Relaxed structures: Sc3Zr

In Sc3Zr, one Zr atom in 9 was replaced by Na, Nb or Hf. All runs used one cell of 36 atoms, in which the atoms and the lattice relaxed.

Na substituting for Zr in Sc3Zr (P-6m2), 1 in 9, relaxed in r2SCAN:
{"group": "P-6m2", "cell": {"a": 9.934, "c": 10.352}, "sites": [["Na", "1b", 0, 0, 0.5], ["Sc", "1a", 0, 0, 0], ["Sc", "1c", "1/3", "2/3", 0], ["Sc", "1e", "2/3", "1/3", 0], ["Sc", "6l", 0.0008, 0.3334, 0], ["Sc", "6n", 0.1123, 0.5561, 0.2541], ["Sc", "6n", 0.1129, 0.2258, 0.2532], ["Sc", "6n", 0.4449, 0.2224, 0.254], ["Zr", "1d", "1/3", "2/3", 0.5], ["Zr", "1f", "2/3", "1/3", 0.5], ["Zr", "6m", 0.3452, 0.0042, 0.5]]}

Na substituting for Zr in Sc3Zr (P-6m2), 1 in 9, relaxed in PBEsol:
{"group": "P-6m2", "cell": {"a": 9.772, "c": 10.186}, "sites": [["Na", "1b", 0, 0, 0.5], ["Sc", "1a", 0, 0, 0], ["Sc", "1c", "1/3", "2/3", 0], ["Sc", "1e", "2/3", "1/3", 0], ["Sc", "6l", 0.0006, 0.3334, 0], ["Sc", "6n", 0.1126, 0.5563, 0.253], ["Sc", "6n", 0.1132, 0.2264, 0.2519], ["Sc", "6n", 0.4442, 0.2221, 0.2528], ["Zr", "1d", "1/3", "2/3", 0.5], ["Zr", "1f", "2/3", "1/3", 0.5], ["Zr", "6m", 0.3457, 0.0044, 0.5]]}

Nb substituting for Zr in Sc3Zr (P-6m2), 1 in 9, relaxed in r2SCAN:
{"group": "P-6m2", "cell": {"a": 9.88, "c": 10.328}, "sites": [["Nb", "1b", 0, 0, 0.5], ["Sc", "1a", 0, 0, 0], ["Sc", "1c", "1/3", "2/3", 0], ["Sc", "1e", "2/3", "1/3", 0], ["Sc", "6l", 0.0003, 0.3333, 0], ["Sc", "6n", 0.1092, 0.2184, 0.2578], ["Sc", "6n", 0.1108, 0.5554, 0.2572], ["Sc", "6n", 0.4456, 0.2228, 0.2549], ["Zr", "1d", "1/3", "2/3", 0.5], ["Zr", "1f", "2/3", "1/3", 0.5], ["Zr", "6m", 0.3284, 0.0006, 0.5]]}

Nb substituting for Zr in Sc3Zr (P-6m2), 1 in 9, relaxed in PBEsol:
{"group": "P-6m2", "cell": {"a": 9.721, "c": 10.153}, "sites": [["Nb", "1b", 0, 0, 0.5], ["Sc", "1a", 0, 0, 0], ["Sc", "1c", "1/3", "2/3", 0], ["Sc", "1e", "2/3", "1/3", 0], ["Sc", "6l", 0.0004, 0.3334, 0], ["Sc", "6n", 0.1091, 0.2182, 0.2566], ["Sc", "6n", 0.1108, 0.5554, 0.256], ["Sc", "6n", 0.4458, 0.2229, 0.254], ["Zr", "1d", "1/3", "2/3", 0.5], ["Zr", "1f", "2/3", "1/3", 0.5], ["Zr", "6m", 0.3281, 0.0006, 0.5]]}

Hf substituting for Zr in Sc3Zr (P-6m2), 1 in 9, relaxed in r2SCAN:
{"group": "P-6m2", "cell": {"a": 9.91, "c": 10.341}, "sites": [["Hf", "1b", 0, 0, 0.5], ["Sc", "1a", 0, 0, 0], ["Sc", "1c", "1/3", "2/3", 0], ["Sc", "1e", "2/3", "1/3", 0], ["Sc", "6l", 0.3333, 0, 0], ["Sc", "6n", 0.1107, 0.2215, 0.2564], ["Sc", "6n", 0.1111, 0.5556, 0.256], ["Sc", "6n", 0.4444, 0.2222, 0.2551], ["Zr", "1d", "1/3", "2/3", 0.5], ["Zr", "1f", "2/3", "1/3", 0.5], ["Zr", "6m", 0.3327, 0.0008, 0.5]]}

Hf substituting for Zr in Sc3Zr (P-6m2), 1 in 9, relaxed in PBEsol:
{"group": "P-6m2", "cell": {"a": 9.752, "c": 10.16}, "sites": [["Hf", "1b", 0, 0, 0.5], ["Sc", "1a", 0, 0, 0], ["Sc", "1c", "1/3", "2/3", 0], ["Sc", "1e", "2/3", "1/3", 0], ["Sc", "6l", 0, 0.3334, 0], ["Sc", "6n", 0.1108, 0.2216, 0.2551], ["Sc", "6n", 0.1112, 0.5556, 0.2547], ["Sc", "6n", 0.4443, 0.2221, 0.254], ["Zr", "1d", "1/3", "2/3", 0.5], ["Zr", "1f", "2/3", "1/3", 0.5], ["Zr", "6m", 0.3327, 0.0006, 0.5]]}
